Tetragonal In2Ga2AsSb3 from first principles

This crystal was derived from In2Al2PSb3 (P-4m2; itself made from InSb by substitution) by replacing P by As, then replacing Al by Ga.

r2SCAN: meta-GGA DFT (our DFT code), gave the structure
HSE06: hybrid DFT (our DFT code), relaxed for itself
PBEsol: plane-wave DFT (our DFT code), relaxed for itself

Computing times, on virtual CPUs of a shared AMD EPYC server
Method | k-points | One run
r2SCAN (our DFT code) | 8×8×3 | 1.7 min on 1 CPU
r2SCAN (VASP) | 8×8×3 | not given
PBEsol (our DFT code) | 8×8×3 | 68 s on 1 CPU
r2SCAN+SOC (our DFT code) | 8×8×3 | 95 s on 2 CPUs
MS1 (VASP) | 8×8×3 | not given
HSE06 (our DFT code) | 8×8×3 | 91 s on 8 CPUs
HSEsol (our DFT code) | 8×8×3 | 70 s on 8 CPUs
One run is the wall time to compute the 8-atom cell from scratch, at fixed geometry with those k-points, plus any analysis of its bands, orbitals and charges, which differs between methods.

Spin-orbit coupling is left out of the properties listed below, though the crystal holds Sb. The hardness isn't simulated, but is estimated as 0.151 times the shear modulus, by Teter's empirical rule. In tests on known covalent crystals, that was typically within 20% of the measured hardness, and at times 50% off. It leaves out the hardening of real samples by alloying, dopants and other defects.

{"space_group": "P-4m2 (No. 115)", "abc_angstrom": [4.403, 4.403, 12.507], "angles": [90, 90, 90], "sites": [["Ga", "2g", 0.5, 0, 0.1211], ["As", "1c", 0.5, 0.5, 0.5], ["In", "2g", 0, 0.5, 0.3798], ["Sb", "2e", 0, 0, 0.2412], ["Sb", "1b", 0.5, 0.5, 0]]}

In has 2 As at 2.67 and 2 Sb at 2.80 Å; Ga has 4 Sb at 2.66 to 2.67 Å.

Property | r2SCAN | HSE06 | PBEsol
Band gap (eV) | 0.00 | 0.26 | 0.00
Formation energy (eV/atom) | −0.259 | −0.256 | −0.115
Volume per atom (Å³) | 30.31 | 30.31 | 29.94
Bulk modulus (GPa) | n/a | 51 | 50
Vickers hardness estimate (GPa) | n/a | 4.5 | 3.9
Shear modulus (GPa) | n/a | 30 | 26

It has no band gap in r2SCAN.

At 0 K, r2SCAN finds no imaginary vibration at the zone centre, though local-orbital rev-vdW-DF2 in the program CP2K finds it unstable, with imaginary vibration at the zone centre (down to 64i cm⁻¹).